Relaxed structures: ZnZrO3

In ZnZrO3, one Zn atom in 8 was replaced by Al or In. All runs used one cell of 40 atoms, in which the atoms and the lattice relaxed.

Al substituting for Zn in ZnZrO3 (R3c), 1 in 8, relaxed in PBEsol (VASP):
{"group": "R3", "cell": {"a": 10.602, "c": 14.312}, "sites": [["Al", "3a", 0, 0, 0.8431], ["O", "9b", 0.003, 0.8428, 0.9012], ["O", "9b", 0.004, 0.6619, 0.7393], ["O", "9b", 0.0048, 0.8308, 0.5741], ["O", "9b", 0.0204, 0.1828, 0.0867], ["O", "9b", 0.0323, 0.3412, 0.5865], ["O", "9b", 0.1476, 0.0116, 0.7489], ["O", "9b", 0.1542, 0.4813, 0.0766], ["O", "9b", 0.1586, 0.1498, 0.2476], ["Zn", "3a", 0, 0, 0.3674], ["Zn", "9b", 0.0063, 0.4901, 0.3736], ["Zn", "9b", 0.0083, 0.4909, 0.87], ["Zr", "3a", 0, 0, 0.1514], ["Zr", "3a", 0, 0, 0.6374], ["Zr", "9b", 0.003, 0.5096, 0.1479], ["Zr", "9b", 0.0069, 0.5078, 0.6479]]}

In substituting for Zn in ZnZrO3 (R3c), 1 in 8, spin-polarized, relaxed in PBEsol (VASP):
{"group": "R3", "cell": {"a": 10.698, "c": 14.373}, "sites": [["In", "3a", 0, 0, 0.8747], ["O", "9b", 0.0104, 0.337, 0.5752], ["O", "9b", 0.0147, 0.1755, 0.0735], ["O", "9b", 0.015, 0.843, 0.5793], ["O", "9b", 0.0222, 0.679, 0.0817], ["O", "9b", 0.1436, 0.6834, 0.5835], ["O", "9b", 0.1536, 0.1476, 0.2432], ["O", "9b", 0.1596, 0.0064, 0.7472], ["O", "9b", 0.1658, 0.4878, 0.0773], ["Zn", "3a", 0, 0, 0.3583], ["Zn", "9b", 0.0004, 0.5062, 0.368], ["Zn", "9b", 0.0005, 0.5059, 0.8676], ["Zr", "3a", 0, 0, 0.1428], ["Zr", "3a", 0, 0, 0.6486], ["Zr", "9b", 0.0076, 0.5012, 0.1474], ["Zr", "9b", 0.1662, 0.339, 0.9812]]}
